Computed properties of CuInSnSe4 (Imma)

This crystal was built from CuAlSnSe4 (Imma) by replacing Al by In.

How was it computed?
The geometry is from r2SCAN (VASP, 500 eV cutoff) under symmetry constraints. Single-point runs followed with the hybrid HSE06 (VASP). Values from PBEsol (VASP) and the machine-learned potential PET-OMat-S follow a separate relaxation.

Computing times, on virtual CPUs of a shared Intel Xeon server
Method | k-points | One run
r2SCAN (VASP) | 6×6×6 | not given
PBEsol (VASP) | 6×6×6 | not given
MS2 (GPAW) | 6×6×6 | 17 min on 8 CPUs
HSE06 (VASP) | 3×3×3 | not given
PET-OMat-S | n/a | under 1 s on 1 CPU
One run is the wall time to compute the 14-atom cell from scratch, at fixed geometry with those k-points, plus any analysis of its bands, orbitals and charges, which differs between methods.

Optical values are for the mean permittivity over polarisations, from direct transitions, broadened by 0.1 eV or more, and lack excitons, local fields and phonons. They have a k-mesh of their own (8×8×8), which can leave them a few per cent off. The onset of absorption is not the band gap. In tests on known crystals, it was typically 23% too low in PBEsol and 8% too low in r2SCAN. In tests on known crystals, the index and extinction at 193 nm were typically 0.1 off, and at times 0.6. A method whose gap is too narrow can find absorption in a crystal that is really transparent at that wavelength. The density of states is a broadened average over interpolated bands, and can be 20% or more from the value at the Fermi level itself.

What does the calculation predict?
Property | Method and value
Band gap (eV) | r2SCAN gives 0.13, HSE06 gives 0.51, PBEsol gives 0.00
Formation energy (eV/atom) | r2SCAN gives −0.489, PBEsol gives −0.374, PET-OMat-S gives −0.373
Volume per atom (Å³) | r2SCAN gives 24.22, PBEsol gives 23.77, PET-OMat-S gives 24.95
Onset of strong absorption (10 per μm), in eV | r2SCAN gives 1.45
Reflectance at 589 nm (%) | r2SCAN gives 30.1, PBEsol gives 34.3
Refractive index at 589 nm | r2SCAN gives 3.29, PBEsol gives 3.65
Extinction coefficient at 193 nm | r2SCAN gives 2.18, PBEsol gives 2.08
Bulk modulus (GPa) | PET-OMat-S gives 56
Density of states within 0.4 eV of E_F (states/eV per atom) | PBEsol gives 0.30

What is known of its stability?
At 0 K, PET-OMat-S finds no imaginary vibration at the zone centre.

Where are the atoms?
Orthorhombic, Imma (No. 74), with a = 7.813 Å, b = 7.852 Å, c = 11.055 Å
In 4d (1/4, 1/4, 3/4)
Cu 4e (0, 1/4, 0.3666)
Se 8h (0, 0.506, 0.2447), 8i (0.246, 1/4, 0.0008)
Sn 4a (0, 0, 0)